Relaxed structures: Ti2CuAl2

A uniaxial stress strained Ti2CuAl2 along [0001]. Positive strain is tensile. The atoms and the rest of the lattice relaxed, so that the only stress is the imposed one.

Ti2CuAl2 (R3m), relaxed in r2SCAN (VASP):
{"group": "R3m", "cell": {"a": 2.876, "c": 32.945}, "sites": [["Al", "3a", 0, 0, 0.395], ["Al", "3a", 0, 0, 0.7981], ["Cu", "3a", 0, 0, 0.002], ["Ti", "3a", 0, 0, 0.2019], ["Ti", "3a", 0, 0, 0.603]]}

Ti2CuAl2 (R3m), -2% uniaxial strain along [0001], relaxed in r2SCAN (VASP):
{"group": "R3m", "cell": {"a": 2.889, "c": 32.295}, "sites": [["Al", "3a", 0, 0, 0.3949], ["Al", "3a", 0, 0, 0.798], ["Cu", "3a", 0, 0, 0.002], ["Ti", "3a", 0, 0, 0.2019], ["Ti", "3a", 0, 0, 0.6032]]}

Ti2CuAl2 (R3m), -2% uniaxial strain along [0001], relaxed in PBEsol (VASP):
{"group": "R3m", "cell": {"a": 2.872, "c": 32.181}, "sites": [["Al", "3a", 0, 0, 0.3947], ["Al", "3a", 0, 0, 0.7985], ["Cu", "3a", 0, 0, 0.0016], ["Ti", "3a", 0, 0, 0.2022], ["Ti", "3a", 0, 0, 0.603]]}

Ti2CuAl2 (R3m), -1% uniaxial strain along [0001], relaxed in r2SCAN (VASP):
{"group": "R3m", "cell": {"a": 2.882, "c": 32.625}, "sites": [["Al", "3a", 0, 0, 0.395], ["Al", "3a", 0, 0, 0.7981], ["Cu", "3a", 0, 0, 0.002], ["Ti", "3a", 0, 0, 0.2019], ["Ti", "3a", 0, 0, 0.6031]]}

Ti2CuAl2 (R3m), -1% uniaxial strain along [0001], relaxed in PBEsol (VASP):
{"group": "R3m", "cell": {"a": 2.865, "c": 32.509}, "sites": [["Al", "3a", 0, 0, 0.2014], ["Al", "3a", 0, 0, 0.6053], ["Cu", "3a", 0, 0, 0.9984], ["Ti", "3a", 0, 0, 0.3971], ["Ti", "3a", 0, 0, 0.7978]]}

Ti2CuAl2 (R3m), +1% uniaxial strain along [0001], relaxed in r2SCAN (VASP):
{"group": "R3m", "cell": {"a": 2.869, "c": 33.284}, "sites": [["Al", "3a", 0, 0, 0.2018], ["Al", "3a", 0, 0, 0.6049], ["Cu", "3a", 0, 0, 0.998], ["Ti", "3a", 0, 0, 0.3971], ["Ti", "3a", 0, 0, 0.7981]]}

Ti2CuAl2 (R3m), +1% uniaxial strain along [0001], relaxed in PBEsol (VASP):
{"group": "R3m", "cell": {"a": 2.849, "c": 33.166}, "sites": [["Al", "3a", 0, 0, 0.3948], ["Al", "3a", 0, 0, 0.7988], ["Cu", "3a", 0, 0, 0.0015], ["Ti", "3a", 0, 0, 0.2022], ["Ti", "3a", 0, 0, 0.6028]]}

Ti2CuAl2 (R3m), +2% uniaxial strain along [0001], relaxed in r2SCAN (VASP):
{"group": "R3m", "cell": {"a": 2.863, "c": 33.614}, "sites": [["Al", "3a", 0, 0, 0.2017], ["Al", "3a", 0, 0, 0.6049], ["Cu", "3a", 0, 0, 0.9981], ["Ti", "3a", 0, 0, 0.3972], ["Ti", "3a", 0, 0, 0.7981]]}

Ti2CuAl2 (R3m), +2% uniaxial strain along [0001], relaxed in PBEsol (VASP):
{"group": "R3m", "cell": {"a": 2.842, "c": 33.494}, "sites": [["Al", "3a", 0, 0, 0.3948], ["Al", "3a", 0, 0, 0.7988], ["Cu", "3a", 0, 0, 0.0015], ["Ti", "3a", 0, 0, 0.2022], ["Ti", "3a", 0, 0, 0.6027]]}

Ti2CuAl2 (R3m), +2% uniaxial strain along [0001], other dimensions held, relaxed in r2SCAN (VASP):
{"group": "R3m", "cell": {"a": 2.876, "c": 33.614}, "sites": [["Al", "3a", 0, 0, 0.395], ["Al", "3a", 0, 0, 0.7983], ["Cu", "3a", 0, 0, 0.0019], ["Ti", "3a", 0, 0, 0.202], ["Ti", "3a", 0, 0, 0.6028]]}

Ti2CuAl2 (R3m), +2% uniaxial strain along [0001], other dimensions held, relaxed in PBEsol (VASP):
{"group": "R3m", "cell": {"a": 2.857, "c": 33.494}, "sites": [["Al", "3a", 0, 0, 0.3947], ["Al", "3a", 0, 0, 0.7989], ["Cu", "3a", 0, 0, 0.0014], ["Ti", "3a", 0, 0, 0.2023], ["Ti", "3a", 0, 0, 0.6027]]}
